Relaxed structures: CdZrSb2

One point defect at a time was put into CdZrSb2: Zr vacancy; Sb vacancy (8-fold site); Sb interstitial. The perfect cell has 36 atoms. Its lattice was held, and the atoms relaxed.

CdZrSb2 (P3m1), relaxed in PBE (VASP):
{"group": "P3m1", "cell": {"a": 4.736, "c": 6.263}, "sites": [["Cd", "1b", "1/3", "2/3", 0.0404], ["Sb", "1a", 0, 0, 0.8791], ["Sb", "1b", "1/3", "2/3", 0.4961], ["Zr", "1a", 0, 0, 0.3444]]}

A neutral Zr vacancy in CdZrSb2 (P3m1), 36-atom cell, relaxed in PBE (VASP):
{"group": "R3m", "cell": {"a": 14.207, "c": 18.788}, "sites": [["Cd", "9b", 0.1073, 0.2146, 0.0111], ["Cd", "9b", 0.1089, 0.5545, 0.3449], ["Cd", "9b", 0.1103, 0.5551, 0.0141], ["Sb", "3a", 0, 0, 0.3016], ["Sb", "3a", 0, 0, 0.6263], ["Sb", "3a", 0, 0, 0.9494], ["Sb", "9b", 0.1051, 0.2102, 0.1626], ["Sb", "9b", 0.1065, 0.5533, 0.1657], ["Sb", "9b", 0.1108, 0.2217, 0.8304], ["Sb", "18c", 0.0016, 0.3343, 0.9599], ["Zr", "3a", 0, 0, 0.4582], ["Zr", "3a", 0, 0, 0.7799], ["Zr", "18c", 0.0029, 0.3291, 0.1171]]}

A neutral Sb vacancy (8-fold site) in CdZrSb2 (P3m1), 36-atom cell, relaxed in PBE (VASP):
{"group": "R3m", "cell": {"a": 14.207, "c": 18.788}, "sites": [["Cd", "9b", 0.0786, 0.1573, 0.3393], ["Cd", "9b", 0.1046, 0.5523, 0.3456], ["Cd", "9b", 0.1083, 0.5542, 0.6777], ["Sb", "3a", 0, 0, 0.6328], ["Sb", "3a", 0, 0, 0.9468], ["Sb", "9b", 0.1013, 0.2026, 0.17], ["Sb", "9b", 0.1037, 0.5519, 0.159], ["Sb", "9b", 0.1072, 0.5536, 0.4997], ["Sb", "18c", 0.0068, 0.3263, 0.2969], ["Zr", "3a", 0, 0, 0.093], ["Zr", "3a", 0, 0, 0.4724], ["Zr", "3a", 0, 0, 0.7841], ["Zr", "18c", 0.0017, 0.3262, 0.1172]]}

A neutral Sb interstitial in CdZrSb2 (P3m1), 36-atom cell, relaxed in PBE (VASP):
{"group": "R3m", "cell": {"a": 14.207, "c": 18.788}, "sites": [["Cd", "9b", 0.218, 0.4361, 0.9012], ["Cd", "9b", 0.2197, 0.4395, 0.5713], ["Cd", "9b", 0.221, 0.1105, 0.5678], ["Sb", "3a", 0, 0, 0.1021], ["Sb", "9b", 0.1072, 0.2144, 0.8531], ["Sb", "9b", 0.1104, 0.2209, 0.5108], ["Sb", "9b", 0.111, 0.5555, 0.8479], ["Sb", "9b", 0.2071, 0.4141, 0.7216], ["Sb", "9b", 0.2193, 0.4386, 0.0523], ["Sb", "9b", 0.2195, 0.439, 0.3889], ["Zr", "9b", 0.1014, 0.2028, 0.6651], ["Zr", "9b", 0.1028, 0.2057, 0.0144], ["Zr", "9b", 0.1095, 0.219, 0.3376]]}
